Relaxed structures: CdZn3O4

One point defect at a time was put into CdZn3O4: Zn interstitial; Cd interstitial. The perfect cell has 32 atoms. Its lattice was held, and the atoms relaxed.

A neutral Zn interstitial in CdZn3O4 (P-4m2), 32-atom cell, relaxed in PBE (VASP):
33
Lattice="0 6.6925 0 -6.6925 0 0 3.3462 3.3462 9.6014" pbc="T T T"
Zn -0.001 6.693 0.011
Zn -3.347 3.346 0.124
O -0.001 1.726 1.014
O -0.001 4.966 1.014
O -3.347 1.619 1.269
O -3.346 5.074 1.269
Zn -5.194 1.81 2.258
Zn -1.5 1.81 2.259
Zn -5.193 4.883 2.258
Zn -1.499 4.883 2.259
Zn -3.346 6.692 2.68
O -5.202 6.693 3.204
O -1.492 6.693 3.206
O -5.048 3.346 3.436
O -1.646 3.347 3.436
Cd -3.347 3.346 4.888
Cd -0.001 3.346 4.935
Cd 0.003 6.692 4.89
Cd -3.337 6.692 5.245
O 0.001 5.025 6.342
O -0.001 8.359 6.342
O -3.346 4.912 6.481
O -3.347 8.473 6.481
Zn -1.631 5.005 7.455
Zn 1.632 5.006 7.455
Zn -1.631 8.38 7.456
Zn 1.631 8.379 7.455
O -1.657 3.346 8.578
O 1.655 3.346 8.577
O -1.597 6.692 8.559
O 1.596 6.692 8.559
Zn -3.347 6.692 9.459
Zn 0 3.346 9.57

A neutral Cd interstitial in CdZn3O4 (P-4m2), 32-atom cell, relaxed in PBE (VASP):
33
Lattice="0 6.6925 0 -6.6925 0 0 3.3462 3.3462 9.6014" pbc="T T T"
Zn -3.33 0.073 0.098
Zn 0.07 0.076 0.2
Zn -3.33 3.382 0.237
O 0.071 1.79 1.148
O 0.058 5.023 1.093
O -3.32 5.084 1.133
O -3.33 1.717 1.19
Zn -1.619 1.739 2.235
Zn -4.989 5.054 2.234
Zn -1.619 5.056 2.186
Zn -4.988 1.747 2.298
O -1.667 6.729 3.217
O -4.986 3.418 3.326
O -1.598 3.415 3.263
O -4.936 6.732 3.269
Cd 0.023 6.661 4.565
Cd 0.029 3.437 4.745
Cd -3.269 3.459 4.67
Cd -3.286 6.668 4.732
O -3.065 8.425 6.016
O -0.052 8.412 6.19
O -3.311 5.034 6.252
O 0.037 4.947 6.414
Zn 0.054 6.736 7.22
Cd 1.927 8.639 7.292
Zn -1.766 4.908 7.4
Zn 1.851 4.93 7.422
Zn -1.714 8.591 7.374
O -1.588 6.748 8.459
O 1.647 6.676 8.536
O -1.662 3.386 8.619
O 1.74 3.52 8.75
Zn -3.297 6.733 9.6
